Crystal record: Mn3Zn2In (P4/mmm)

This crystal was derived from Mn3Zn2Al (P4/mmm; itself made from MnZn by substitution) by replacing Al by In.

We optimised the atoms and lattice with plane-wave PBE in VASP, keeping the symmetry. For comparison we relaxed it with the machine-learned potential PET-OMat-S.

Computing times, on virtual CPUs of a shared server
Method | k-points | One run
PBE (VASP) | 13×13×3 | 3 min on 2 CPUs
PET-OMat-S | n/a | under 1 s on 1 CPU
One run is the wall time to compute the 6-atom cell from scratch, at fixed geometry with those k-points, plus any analysis of its bands, orbitals and charges, which differs between methods.

The density of states is a broadened average over interpolated bands, and can be 20% or more from the value at the Fermi level itself. The formation energy's elemental references include antiferromagnetic fcc Mn. Bulk Mn3Zn2In was computed with parallel spins. At its relaxed geometry under PBE, the lower of two antiparallel starts ends within 15 meV per magnetic atom, so the true order is left open.

The crystal is tetragonal, P4/mmm (No. 123), with a = 2.888 Å, c = 10.690 Å. Its sites are In 1d (1/2, 1/2, 1/2); Mn 2g (0, 0, 0.3121), 1a (0, 0, 0); Zn 2h (1/2, 1/2, 0.1555).

Property | Method and value
Formation energy (eV/atom) | PBE gives 0.121, PET-OMat-S gives 0.093
Spin moment per atom (μB) | PBE gives 1.50
Volume per atom (Å³) | PBE gives 14.86, PET-OMat-S gives 14.85
Bulk modulus (GPa) | PET-OMat-S gives 83
Density of states at E_F (states/eV per atom) | PBE gives 0.71

It has no band gap in PBE, and the states at the Fermi level are mainly Mn d.

At 0 K, PET-OMat-S finds no imaginary vibration in a supercell of 24 atoms. In PBE it is unstable against its elements.